Crystal record: Cs2TeSe4 (C2/m)

Cs2TeSe4 was modelled from Rb2TeSe4 (C2/m) by replacing Rb by Cs.

Method
We optimised the atoms and lattice with plane-wave PBEsol in VASP, keeping the symmetry. We then ran the hybrid HSE06@PBE (GPAW) and MS2 (GPAW) on the result.

Computing times, on virtual CPUs of a shared server
Method | k-points | One run
PBEsol (VASP) | 4×4×6 | not given
MS2 (GPAW) | 4×4×6 | 3.2 min on 2 CPUs
HSE06@PBE (GPAW) | 3×3×3 | 1.9 min on 2 CPUs
One run is the wall time to compute the 7-atom cell from scratch, at fixed geometry with those k-points, plus any analysis of its bands, orbitals and charges, which differs between methods.

The HSE06@PBE k-mesh misses a band edge, which was reached by a step of 0.35 eV along the PBEsol bands. Spin-orbit coupling is left out of the properties listed below, though the crystal holds Te. In MS2, the valence edge lies off the points of symmetry and was only roughly located, which at times puts the hole mass 10% or more off.

Properties
Property | Method and value
Band gap (eV) | PBEsol gives 0.83, HSE06@PBE gives 1.52, MS2 gives 1.21
Formation energy (eV/atom) | PBEsol gives −0.649
Volume per atom (Å³) | PBEsol gives 34.50
Harmonic-mean electron mass (m_e) | PBEsol gives 0.399, MS2 gives 0.451
Harmonic-mean hole mass (m_e) | MS2 gives 0.78

In PBEsol the gap is indirect; the valence edge is mainly Se p; the conduction edge is mainly Se p. The machine-learned potential SevenNet-0 has no result, as it relaxes the crystal to another structure.

Stability
At 0 K, PBEsol finds almost no stiffness against one strain.

Structure
The crystal is monoclinic (C2/m). Its primitive cell in extended XYZ format, in Å:
7
Lattice="5.7279 -4.4238 -0.0263 5.7279 4.4238 -0.0263 -2.3641 0 4.7764" pbc="T T T"
Se 4.188 2.413 1.225
Se 4.188 -2.413 1.225
Se 4.903 -2.413 3.498
Se 4.903 2.413 3.498
Cs 6.932 0 1.585
Cs 2.16 0 3.139
Te 0 0 0